Relaxed structures: ScCu5

One point defect at a time was put into ScCu5: Sc vacancy; Cu vacancy (16-fold site). The perfect cell has 48 atoms. Its lattice was held, and the atoms relaxed.

ScCu5 (F-43m), relaxed in r2SCAN+D3(BJ)-ATM:
{"group": "F-43m", "cell": {"a": 6.786}, "sites": [["Cu", "4d", 0.25, 0.25, 0.75], ["Cu", "16e", 0.1243, 0.1243, 0.3757], ["Sc", "4a", 0, 0, 0]]}

A neutral Sc vacancy in ScCu5 (F-43m), 48-atom cell, relaxed in r2SCAN:
{"group": "F-43m", "cell": {"a": 13.629}, "sites": [["Cu", "16e", 0.1252, 0.1252, 0.6252], ["Cu", "16e", 0.1256, 0.1256, 0.1256], ["Cu", "16e", 0.1876, 0.1876, 0.8124], ["Cu", "16e", 0.1877, 0.1877, 0.3123], ["Cu", "48h", 0.0616, 0.0616, 0.8138], ["Cu", "48h", 0.0621, 0.0621, 0.3117], ["Sc", "4b", 0, 0, 0.5], ["Sc", "24g", 0.001, 0.25, 0.75]]}

A neutral Sc vacancy in ScCu5 (F-43m), 48-atom cell, relaxed in PBEsol:
{"group": "F-43m", "cell": {"a": 13.558}, "sites": [["Cu", "16e", 0.1252, 0.1252, 0.6252], ["Cu", "16e", 0.1253, 0.1253, 0.1253], ["Cu", "16e", 0.1876, 0.1876, 0.8124], ["Cu", "16e", 0.1877, 0.1877, 0.3123], ["Cu", "48h", 0.0616, 0.0616, 0.8137], ["Cu", "48h", 0.0622, 0.0622, 0.3118], ["Sc", "4b", 0, 0, 0.5], ["Sc", "24g", 0.0008, 0.25, 0.75]]}

A neutral Sc vacancy in ScCu5 (F-43m), 48-atom cell, relaxed in r2SCAN+D3(BJ)-ATM:
{"group": "F-43m", "cell": {"a": 13.571}, "sites": [["Cu", "16e", 0.1252, 0.1252, 0.6252], ["Cu", "16e", 0.1253, 0.1253, 0.1253], ["Cu", "16e", 0.1876, 0.1876, 0.8124], ["Cu", "16e", 0.1877, 0.1877, 0.3123], ["Cu", "48h", 0.0615, 0.0615, 0.814], ["Cu", "48h", 0.0621, 0.0621, 0.3117], ["Sc", "4b", 0, 0, 0.5], ["Sc", "24g", 0.0009, 0.25, 0.75]]}
